Relaxed structures: In6WO12

In In6WO12, a fraction x of the In atoms was replaced by Al. Every composition used one cell of 19 atoms with 6 of these sites, and the atoms and the lattice relaxed.

In6WO12 (R-3), relaxed in PBE (VASP):
{"group": "R-3", "cell": {"a": 9.65, "c": 9.065}, "sites": [["In", "18f", 0.0328, 0.7839, 0.6445], ["O", "18f", 0.0143, 0.8395, 0.8813], ["O", "18f", 0.0188, 0.8, 0.3949], ["W", "3a", 0, 0, 0]]}
